Fe2Ru4InGa (P4/mmm)

This crystal was derived from Fe2Rh4InGa (P4/mmm) by replacing Rh by Ru.

How was it computed?
The geometry is from PBEsol (VASP, 500 eV cutoff) under symmetry constraints. Values from the machine-learned potential SevenNet-l3i5 follow a separate relaxation.

Computing times, on virtual CPUs of a shared Intel Xeon server
Method | k-points | One run
PBEsol (VASP) | 9×9×6 | not given
r2SCAN (GPAW) | 9×9×6 | 9.6 min on 8 CPUs
MGGAC (VASP) | 9×9×6 | not given
SevenNet-l3i5 | n/a | under 1 s on 1 CPU
PBEsol+DMFT (w2dynamics) | 10×10×8 | not given
One run is the wall time to compute the 8-atom cell from scratch, at fixed geometry with those k-points, plus any analysis of its bands, orbitals and charges, which differs between methods. DMFT's k-points and times are for primitive cells, which can have fewer atoms, and one run covers its bands and all the iterations of its loop.

The anisotropy is the energy with the spins across an axis, as a mean over such directions, less that with them along it. Here that axis is the crystal's main axis of symmetry. It is the spin-orbit part alone, with no dipolar or shape energy, for a perfectly ordered crystal at 0 K, from the magnetic force theorem on a finer k-mesh than the one listed (in the first method, 15×15×11). In tests on 17 metals, PBEsol gave the measured sign for 16, but came within a factor of two for only 10. Bulk Fe2Ru4InGa was computed with parallel spins. At its relaxed geometry under PBEsol, one antiparallel start ends about 30 meV per magnetic atom higher, and no other order was tried.

Where are the atoms?
The crystal is tetragonal (P4/mmm). Its primitive cell in extended XYZ format, in Å:
8
Lattice="4.2365 0 0 0 4.2365 0 0 0 6.103" pbc="T T T"
Fe 0 0 0
Fe 2.118 2.118 3.051
Ga 2.118 2.118 0
Ru 0 2.118 1.43
Ru 0 2.118 4.673
Ru 2.118 0 1.43
Ru 2.118 0 4.673
In 0 0 3.051

What does the calculation predict?
Property | Method and value
Formation energy (eV/atom) | PBEsol gives 0.052, SevenNet-l3i5 gives −0.003
Spin moment per atom (μB) | PBEsol gives 0.79
Volume per atom (Å³) | PBEsol gives 13.69, SevenNet-l3i5 gives 14.36
Magnetocrystalline anisotropy (positive for an easy axis), in meV/atom | PBEsol gives 0.028

It has no band gap in PBEsol, and the states at the Fermi level are mainly Ru d and Fe d. LDA in the program GPAW has no result, as it didn't converge within the allowed steps. Dynamical mean-field theory (PBEsol+DMFT in w2dynamics; U = 6.6 eV and J = 0.82 eV on Fe d; U = 4.7 eV and J = 0.62 eV on Ru d) describes the paramagnet at 600 K. Such results depend on U and J. The paramagnet is a bad metal, in which d electrons of Fe scatter too strongly to form quasiparticles, so it has no mass enhancement. It has unscreened d moments of up to 2.7 μB.

What is known of its stability?
At 0 K, SevenNet-l3i5 finds it unstable, with imaginary vibration in a supercell of 64 atoms (down to 51i cm⁻¹). In PBEsol it is unstable against its elements.